ZrSnSi2CGe3 (Cm)

ZrSnSi2CGe3 was modelled from Sn2Si2CGe3 (Cm; itself made from SiGe by substitution) by replacing 50% of the Sn by Pb in an ordered pattern, then replacing Pb by Zr.

Our DFT code relaxed the cell in r2SCAN, with our DFT code's soft PAW datasets, plane waves to 500 eV, Gaussian smearing of 0.1 eV. That geometry also served for LDA (GPAW). A copy was also relaxed with PBEsol (our DFT code) and the machine-learned potential PET-MAD-S 1.6.

Computing times, on virtual CPUs of a shared AMD EPYC server
Method | k-points | One run
r2SCAN (our DFT code) | 9×9×5 | 2.6 min on 1 CPU
PBEsol (our DFT code) | 9×9×5 | 98 s on 1 CPU
LDA (GPAW) | 9×9×5 | not given
HISS (our DFT code) | 7×7×4 | 98 s on 4 CPUs
HSE06 (our DFT code) | 7×7×4 | 98 s on 4 CPUs
PET-MAD-S 1.6 | n/a | under 1 s on 1 CPU
One run is the wall time to compute the 8-atom cell from scratch, at fixed geometry with those k-points, plus any analysis of its bands, orbitals and charges, which differs between methods.

An atom moved by 0.9 Å as the cell relaxed, so its bonds may not be those that it was built with. The formation energy's elemental references include diamond-cubic C. The density of states is a broadened average over interpolated bands, and can be 20% or more from the value at the Fermi level itself.

The crystal is monoclinic, Cm (No. 8), with a = 13.578 Å, b = 3.872 Å, c = 6.218 Å, β = 97.8°. Its sites are C 2a (0.3043, 0, 0.420); Si 2a (0.0132, 0, 0.995), 2a (0.2579, 0, 0.689); Ge 2a (0.0859, 0, 0.654), 2a (0.5497, 0, 0.235), 2a (0.8311, 0, 0.887); Zr 2a (0.4553, 0, 0.615); Sn 2a (0.7526, 0, 0.256).

Property | r2SCAN | PBEsol | PET-MAD-S 1.6 | LDA
Formation energy (eV/atom) | 0.181 | 0.173 | 0.172 | n/a
Volume per atom (Å³) | 20.24 | 19.73 | 20.20 | n/a
Bulk modulus (GPa) | n/a | 81 | 80 | n/a
Density of states at E_F (states/eV per atom) | 0.11 | 0.26 | n/a | 0.19
Shear modulus (GPa) | n/a | 39 | 42 | n/a
Debye temperature from elasticity (K) | n/a | 336 | 348 | n/a
Highest phonon at Γ (cm⁻¹) | 708 | 708 | 725 | n/a

It has no band gap in r2SCAN. It has none in HSE06 either.

At 0 K, r2SCAN finds no imaginary vibration at the zone centre. In r2SCAN it is unstable against its elements.